Relaxed structures: Si3Ge3N8

In Si3Ge3N8, every Ge atom was replaced by Zr or Hf. Each began in the structure of Si3Ge3N8, and the atoms and the lattice relaxed within its symmetry.

Hf3Si3N8 (C2), held on the lattice of Si3Ge3N8, relaxed in PBEsol (Quantum ESPRESSO):
{"group": "C2", "cell": {"a": 9.368, "b": 6.64, "c": 6.578, "beta": 134.45}, "sites": [["Hf", "2b", 0, 0.219, 0.5], ["Hf", "4c", 0.0841, 0.7448, 0.3272], ["N", "4c", 0.0009, 0.035, 0.737], ["N", "4c", 0.0247, 0.453, 0.796], ["N", "4c", 0.1999, 0.781, 0.1635], ["N", "4c", 0.2451, 0.7165, 0.7591], ["Si", "2a", 0, 0.3097, 0], ["Si", "4c", 0.2349, 0.0055, 0.0702]]}
